Relaxed structures from a DFT study of Zn on Ge's site in GeSi (F-43m); ordered model

They can include metastable forms, forms that only their symmetry keeps from distorting, and reference structures, such as a clean host or a free molecule. Many lattices were held, and may come from another functional.

A supercell with the defect (31 Ge, 32 Si and 1 Zn atoms, charge -2), relaxed in r2SCAN:
64
Lattice="0 11.1066 0 -11.1066 0 0 0 0 11.1066" pbc="T T T"
Ge -5.553 0.001 0
Zn 0.001 0 0
Ge -8.341 2.765 0.033
Ge -5.553 5.553 0
Ge 0 5.554 -0.001
Ge -2.764 8.342 0.033
Si -9.762 1.345 1.346
Si -1.346 9.761 1.346
Si -4.148 1.386 1.386
Si -1.386 4.147 1.386
Si -6.941 4.166 1.379
Si -4.167 6.939 1.379
Si -9.721 6.959 1.386
Si -6.96 9.72 1.386
Ge -8.342 0.034 2.764
Ge -11.073 2.765 2.764
Ge -5.552 2.772 2.771
Ge -8.335 5.555 2.77
Ge -2.771 5.553 2.771
Ge -5.554 8.336 2.77
Ge -0.033 8.342 2.764
Ge -2.765 11.074 2.765
Si -1.386 1.386 4.148
Si -9.721 9.72 4.148
Si -6.94 1.378 4.167
Si -9.728 4.166 4.167
Si -4.162 4.161 4.162
Si -6.946 6.945 4.162
Si -1.379 6.939 4.167
Si -4.167 9.727 4.167
Ge -5.553 0 5.553
Ge 0 0 5.553
Ge -8.335 2.772 5.553
Ge -2.771 2.772 5.552
Ge -5.553 5.554 5.553
Ge 0 5.553 5.553
Ge -8.335 8.336 5.552
Ge -2.77 8.336 5.554
Si -4.167 1.378 6.941
Si -6.946 4.161 6.946
Si -1.379 4.166 6.941
Si -9.728 6.939 6.94
Si -4.162 6.945 6.946
Si -6.94 9.727 6.94
Si -9.721 1.386 6.959
Si -1.386 9.72 6.96
Ge -2.764 0.034 8.342
Ge -5.553 2.772 8.335
Ge -0.033 2.765 8.341
Ge -8.335 5.553 8.335
Ge -2.77 5.555 8.335
Ge -11.072 8.342 8.341
Ge -5.552 8.336 8.335
Ge -8.341 11.074 8.341
Si -6.959 1.386 9.721
Si -9.721 4.147 9.721
Si -4.167 4.166 9.728
Si -6.94 6.939 9.728
Si -1.386 6.959 9.721
Si -4.148 9.72 9.721
Si -1.345 1.345 9.762
Si -9.761 9.761 9.761
Ge -2.764 2.765 11.073
Ge -8.341 8.342 11.072

A supercell with the defect (107 Ge, 108 Si and 1 Zn atoms, charge -2), relaxed in r2SCAN:
216
Lattice="0 16.6599 0 -16.6599 0 0 0 0 16.6599" pbc="T T T"
Ge -11.12 0 0
Ge -5.538 0.001 -0.001
Ge -13.898 2.762 0.038
Ge -8.33 2.775 0
Ge 0 5.54 0
Ge -11.102 5.557 0.005
Ge -13.885 8.33 0
Ge -8.329 8.331 0.001
Ge -2.774 8.331 -0.001
Ge -5.556 11.104 0.003
Ge 0.001 11.121 -0.001
Ge -8.329 13.886 -0.001
Ge -2.762 13.898 0.031
Si -1.344 15.316 1.344
Si -15.315 1.345 1.354
Si -9.724 1.386 1.387
Si -4.142 1.388 1.386
Si -1.387 4.141 1.387
Si -12.494 4.166 1.379
Si -6.94 4.163 1.389
Si -15.274 6.936 1.387
Si -9.716 6.944 1.387
Si -4.163 6.94 1.389
Si -12.497 9.72 1.389
Si -6.943 9.717 1.386
Si -1.386 9.725 1.386
Si -15.272 12.518 1.386
Si -9.72 12.497 1.389
Si -4.165 12.495 1.375
Si -12.519 15.273 1.387
Si -6.935 15.274 1.386
Ge -13.891 0.035 2.767
Ge -8.329 0.001 2.774
Ge -16.624 2.769 2.767
Ge -11.111 2.777 2.777
Ge -5.544 2.77 2.768
Ge -13.883 5.549 2.777
Ge -2.768 5.545 2.768
Ge -8.329 5.553 2.776
Ge -11.107 8.331 2.776
Ge -5.551 8.331 2.775
Ge 0.001 8.331 2.774
Ge -13.89 11.116 2.768
Ge -8.329 11.109 2.775
Ge -2.775 11.115 2.775
Ge -11.114 13.892 2.768
Ge -5.545 13.885 2.775
Ge -0.031 13.898 2.762
Ge -2.762 16.629 2.762
Si -1.386 1.388 4.142
Si -15.272 15.274 4.142
Si -12.491 1.378 4.17
Si -6.939 1.389 4.163
Si -15.282 4.169 4.17
Si -9.72 4.163 4.163
Si -4.162 4.162 4.162
Si -12.497 6.94 4.163
Si -6.94 6.941 4.164
Si -1.389 6.94 4.163
Si -15.271 9.721 4.163
Si -9.719 9.72 4.164
Si -4.161 9.721 4.161
Si -12.498 12.498 4.162
Si -6.939 12.499 4.161
Si -1.375 12.495 4.165
Si -9.72 15.271 4.163
Si -4.165 15.285 4.165
Ge 0.001 0.001 5.538
Ge -13.883 2.777 5.549
Ge -2.768 2.77 5.544
Ge -13.89 13.892 5.544
Ge -2.775 13.885 5.545
Ge -11.1 0.003 5.559
Ge -8.329 2.776 5.552
Ge -16.656 5.56 5.559
Ge -11.108 5.552 5.552
Ge -5.55 5.552 5.55
Ge -13.883 8.331 5.552
Ge -8.329 8.331 5.552
Ge -2.775 8.331 5.551
Ge -11.108 11.109 5.55
Ge -5.551 11.109 5.551
Ge -0.003 11.104 5.556
Ge -8.329 13.885 5.551
Ge -5.556 16.657 5.556
Si -15.274 1.386 6.937
Si -9.715 1.388 6.946
Si -4.163 1.389 6.939
Si -12.497 4.162 6.942
Si -6.941 4.164 6.941
Si -1.389 4.163 6.94
Si -15.272 6.945 6.946
Si -9.719 6.941 6.941
Si -4.164 6.941 6.94
Si -12.496 9.719 6.941
Si -6.94 9.72 6.94
Si -1.386 9.717 6.943
Si -15.271 12.497 6.939
Si -9.719 12.496 6.94
Si -4.161 12.499 6.939
Si -12.497 15.271 6.94
Si -6.943 15.274 6.943
Si -1.386 15.274 6.935
Ge -13.885 0 8.33
Ge -8.329 -0.001 8.329
Ge -2.774 0.001 8.329
Ge -11.109 2.775 8.332
Ge -5.552 2.776 8.329
Ge 0 2.775 8.33
Ge -13.884 5.551 8.332
Ge -8.33 5.552 8.33
Ge -2.776 5.553 8.329
Ge -11.108 8.33 8.33
Ge -5.552 8.331 8.329
Ge -0.001 8.331 8.329
Ge -13.883 11.108 8.329
Ge -8.329 11.108 8.329
Ge -2.775 11.109 8.329
Ge -11.107 13.884 8.329
Ge -5.551 13.885 8.329
Ge 0.001 13.886 8.329
Si -12.498 1.387 9.723
Si -6.946 1.388 9.715
Si -1.387 1.386 9.724
Si -15.273 4.162 9.723
Si -9.721 4.163 9.721
Si -4.163 4.163 9.72
Si -12.496 6.939 9.721
Si -6.941 6.941 9.719
Si -1.387 6.944 9.716
Si -15.272 9.714 9.715
Si -9.719 9.719 9.719
Si -4.164 9.72 9.719
Si -12.497 12.496 9.72
Si -6.94 12.496 9.719
Si -1.389 12.497 9.72
Si -15.274 15.273 9.724
Si -9.716 15.273 9.716
Si -4.163 15.271 9.72
Ge -5.559 0.003 11.1
Ge 0 0 11.12
Ge -13.894 2.766 11.119
Ge -8.332 2.775 11.109
Ge -2.777 2.777 11.111
Ge -11.111 5.549 11.111
Ge -5.552 5.552 11.108
Ge -0.005 5.557 11.102
Ge -13.884 8.328 11.109
Ge -8.33 8.33 11.108
Ge -2.776 8.331 11.107
Ge -16.656 11.101 11.1
Ge -11.108 11.107 11.108
Ge -5.55 11.109 11.108
Ge -13.883 13.883 11.111
Ge -8.329 13.884 11.107
Ge -2.768 13.892 11.114
Ge -11.102 16.655 11.102
Si -15.277 1.383 12.523
Si -9.723 1.387 12.498
Si -4.17 1.378 12.491
Si -12.501 4.159 12.501
Si -6.942 4.162 12.497
Si -1.379 4.166 12.494
Si -15.273 6.937 12.498
Si -9.721 6.939 12.496
Si -4.163 6.94 12.497
Si -12.497 9.718 12.497
Si -6.941 9.719 12.496
Si -1.389 9.72 12.497
Si -15.282 12.49 12.491
Si -9.72 12.496 12.497
Si -4.162 12.498 12.498
Si -12.494 15.281 12.494
Si -6.94 15.271 12.497
Si -1.387 15.273 12.519
Ge -8.33 0 13.885
Ge -2.767 0.035 13.891
Ge -11.119 2.766 13.894
Ge -5.549 2.777 13.883
Ge -0.038 2.762 13.898
Ge -13.894 5.541 13.894
Ge -2.777 5.549 13.883
Ge -8.332 5.551 13.884
Ge -11.109 8.328 13.884
Ge -5.552 8.331 13.883
Ge 0 8.33 13.885
Ge -13.883 11.111 13.883
Ge -8.329 11.108 13.883
Ge -2.768 11.116 13.89
Ge -16.625 13.893 13.891
Ge -11.111 13.883 13.883
Ge -5.544 13.892 13.89
Ge -13.898 16.622 13.898
Si -1.354 1.344 15.315
Si -12.523 1.383 15.277
Si -6.937 1.386 15.274
Si -15.277 4.137 15.277
Si -9.723 4.162 15.273
Si -4.17 4.169 15.282
Si -12.498 6.937 15.272
Si -6.946 6.945 15.272
Si -1.387 6.936 15.274
Si -15.274 9.723 15.274
Si -9.715 9.714 15.272
Si -4.163 9.721 15.271
Si -12.491 12.489 15.282
Si -6.939 12.497 15.271
Si -1.386 12.518 15.272
Si -15.315 15.306 15.315
Si -9.724 15.273 15.274
Si -4.142 15.274 15.272
Ge -2.767 2.769 16.625
Ge -13.891 13.893 16.625
Zn -16.656 0.003 16.657
Ge -5.559 5.56 16.656
Ge -11.1 11.101 16.656

A supercell with the defect (31 Ge, 32 Si and 1 Zn atoms, charge -2), relaxed in HSE06 with r2SCAN's correction to the forces for the k-mesh:
64
Lattice="0 11.0927 0 -11.0927 0 0 0 0 11.0927" pbc="T T T"
Zn -11.091 0 -0.001
Ge -5.546 0.001 -0.001
Ge -8.328 2.766 0.032
Ge 0.001 5.547 -0.001
Ge -2.764 8.329 0.034
Si -9.741 1.352 1.353
Si -4.143 1.383 1.385
Si -1.385 4.142 1.385
Si -6.931 4.162 1.378
Si -9.71 6.95 1.385
Si -4.165 6.928 1.379
Si -6.952 9.708 1.385
Si -1.354 9.738 1.354
Ge -8.328 0.035 2.763
Ge -11.058 2.765 2.763
Ge -5.544 2.768 2.767
Ge -8.325 5.548 2.766
Ge -2.767 5.546 2.767
Ge -5.547 8.326 2.767
Ge -0.034 8.329 2.764
Ge -2.764 11.059 2.764
Si -1.385 1.383 4.143
Si -9.71 9.708 4.143
Si -6.931 1.377 4.163
Si -9.716 4.162 4.163
Si -4.157 4.155 4.157
Si -6.938 6.936 4.157
Si -1.379 6.928 4.165
Si -4.164 9.714 4.164
Ge -5.546 0.001 5.546
Ge 0.001 0.001 5.546
Ge -8.324 2.769 5.546
Ge -2.767 2.768 5.544
Ge -11.091 5.547 5.546
Ge -5.546 5.547 5.546
Ge -8.325 8.326 5.544
Ge -2.767 8.326 5.548
Si -4.163 1.377 6.931
Si -6.937 4.156 6.937
Si -1.378 4.162 6.931
Si -9.716 6.929 6.93
Si -4.157 6.936 6.938
Si -6.93 9.714 6.93
Si -9.709 1.384 6.95
Si -1.385 9.708 6.952
Ge -2.763 0.035 8.329
Ge -5.546 2.769 8.324
Ge -0.032 2.765 8.328
Ge -8.324 5.547 8.324
Ge -2.766 5.548 8.325
Ge -11.058 8.33 8.328
Ge -5.544 8.326 8.325
Ge -8.327 11.061 8.327
Si -6.95 1.384 9.709
Si -1.352 1.352 9.741
Si -9.709 4.143 9.709
Si -4.163 4.162 9.716
Si -6.93 6.929 9.716
Si -1.385 6.95 9.71
Si -9.74 9.74 9.74
Si -4.143 9.708 9.71
Ge -2.763 2.765 11.058
Ge -5.546 5.547 11.091
Ge -8.328 8.329 11.058

A supercell with the defect (31 Ge, 32 Si and 1 Zn atoms, charge -2), relaxed in PBEsol with r2SCAN's correction to the forces for the k-mesh:
64
Lattice="0 11.1205 0 -11.1205 0 0 0 0 11.1205" pbc="T T T"
Ge -5.559 0.001 -0.001
Ge -8.354 2.767 0.036
Ge -5.559 5.561 -0.001
Ge 0 5.561 -0.001
Ge -2.765 8.355 0.035
Si -9.78 1.341 1.342
Si -1.34 9.78 1.34
Si -4.152 1.387 1.388
Si -6.949 4.171 1.381
Si -1.388 4.151 1.388
Si -4.172 6.949 1.381
Si -9.733 6.969 1.388
Si -6.97 9.733 1.388
Ge -8.353 0.037 2.766
Ge -11.084 2.768 2.766
Ge -5.559 2.775 2.774
Ge -8.346 5.562 2.774
Ge -2.774 5.56 2.774
Ge -5.56 8.347 2.774
Ge -0.035 8.355 2.765
Ge -2.765 11.085 2.765
Si -6.95 1.38 4.172
Si -1.388 1.387 4.152
Si -9.74 4.171 4.172
Si -4.167 4.166 4.167
Si -1.381 6.949 4.172
Si -6.955 6.953 4.167
Si -9.733 9.732 4.152
Si -4.172 9.74 4.172
Ge -5.559 0 5.559
Ge 0.001 0.001 5.559
Ge -8.346 2.774 5.561
Ge -2.774 2.775 5.559
Ge -5.56 5.561 5.56
Ge 0.001 5.561 5.559
Ge -8.346 8.347 5.559
Ge -2.773 8.347 5.561
Si -4.172 1.38 6.95
Si -1.381 4.171 6.949
Si -9.74 6.948 6.949
Si -6.949 9.739 6.949
Si -9.734 1.387 6.97
Si -6.955 4.166 6.955
Si -4.167 6.954 6.954
Si -1.388 9.733 6.97
Ge -5.561 2.774 8.346
Ge -8.346 5.559 8.346
Ge -2.774 5.562 8.345
Ge -5.559 8.347 8.346
Ge -2.766 0.037 8.354
Ge -0.036 2.767 8.354
Ge -11.084 8.354 8.353
Ge -8.353 11.085 8.353
Si -6.97 1.387 9.734
Si -9.734 4.15 9.734
Si -4.172 4.171 9.74
Si -6.949 6.948 9.74
Si -1.388 6.969 9.733
Si -4.152 9.732 9.733
Si -1.342 1.34 9.781
Si -9.78 9.778 9.78
Zn -11.118 0.001 11.119
Ge -2.766 2.768 11.085
Ge -8.353 8.354 11.084
